Relaxed structures: GeSi5N8

One point defect at a time was put into GeSi5N8: N vacancy (site 2 of 8); Si vacancy (site 5 of 5); Ge interstitial. The perfect cell has 28 atoms. Its lattice was held, and the atoms relaxed.

A neutral N vacancy (site 2 of 8) in GeSi5N8 (Pm), 28-atom cell, spin-polarized, relaxed in PBEsol (VASP):
27
Lattice="0 0 -5.8774 -3.8139 6.6639 0 7.7013 0 2.9387" pbc="T T T"
N 2.337 0.258 -4.408
Si 0.346 2.927 -4.408
Si -1.63 5.169 -4.408
N 1.358 6.311 -2.957
Si 2.442 1.198 -2.938
Ge 5.515 1.486 -2.93
N 3.838 2.226 -2.933
N 1.094 2.306 -2.933
Si 3.665 3.953 -2.935
N -2.454 4.687 -2.934
N 2.373 0.234 -1.469
N 6.475 2.056 -1.469
Si 0.261 2.718 -1.469
N -0.03 4.426 -1.469
N 2.851 4.46 -1.469
Si -1.623 5.155 -1.469
Si 1.398 5.418 -1.469
Si 2.442 1.198 0
Ge 5.515 1.486 -0.009
N 3.838 2.226 -0.006
N 1.094 2.306 -0.006
Si 3.665 3.953 -0.003
N -2.454 4.687 -0.005
N 1.358 6.311 0.018
N 6.445 1.922 1.469
N 2.92 4.48 1.469
Si 1.369 5.294 1.469

A neutral Si vacancy (site 5 of 5) in GeSi5N8 (Pm), 28-atom cell, spin-polarized, relaxed in PBEsol (VASP):
27
Lattice="0 0 -5.8774 -3.8139 6.6639 0 7.7013 0 2.9387" pbc="T T T"
N 2.554 0.261 -4.408
Si 0.282 2.653 -4.408
N 0.167 4.354 -4.408
Si 2.452 1.124 -2.953
Ge 5.458 1.591 -2.934
N 1.041 2.157 -2.923
N 3.772 2.267 -2.897
Si 3.635 3.995 -2.944
N 1.42 6.429 -2.928
N -2.501 4.622 -2.766
N 2.478 0.209 -1.469
N 6.402 2.011 -1.469
Si 0.264 2.697 -1.469
N 0.052 4.429 -1.469
N 2.848 4.504 -1.469
Si -1.549 5.152 -1.469
Si 1.43 5.497 -1.469
N -2.501 4.622 -0.172
Si 2.452 1.124 0.014
Ge 5.458 1.591 -0.004
N 1.041 2.157 -0.016
N 3.772 2.267 -0.042
Si 3.635 3.995 0.005
N 1.42 6.429 -0.011
N 6.394 2.008 1.469
N 2.771 4.487 1.469
Si 1.37 5.545 1.469

A neutral Ge interstitial in GeSi5N8 (Pm), 28-atom cell, relaxed in PBEsol (VASP):
29
Lattice="0 0 -5.8774 -3.8139 6.6639 0 7.7013 0 2.9387" pbc="T T T"
N 2.416 0.181 -4.371
Si 0.296 2.754 -4.402
N -0.005 4.452 -4.429
Si -1.616 5.1 -4.416
N -2.438 4.582 -2.962
N 1.406 6.402 -2.972
Si 2.445 1.142 -2.92
Ge 5.505 1.569 -2.888
N 3.806 2.213 -2.888
N 1.099 2.258 -2.929
Si 3.611 3.922 -2.911
Si 0.315 2.801 -1.473
N 0.025 4.483 -1.509
N 2.825 4.456 -1.451
Si -1.595 5.076 -1.51
Si 1.426 5.495 -1.485
N 2.425 0.187 -1.436
N 6.419 2.063 -1.426
Ge -3.782 6.657 -0.884
Si 2.433 1.147 0.045
Ge 5.508 1.551 0.035
N 3.808 2.219 0.044
N 1.147 2.358 -0.005
Si 3.62 3.939 0.018
N -2.442 4.603 -0.034
N 1.377 6.405 -0.021
Si 1.386 5.471 1.437
N 6.416 2.102 1.513
N 2.767 4.369 1.501
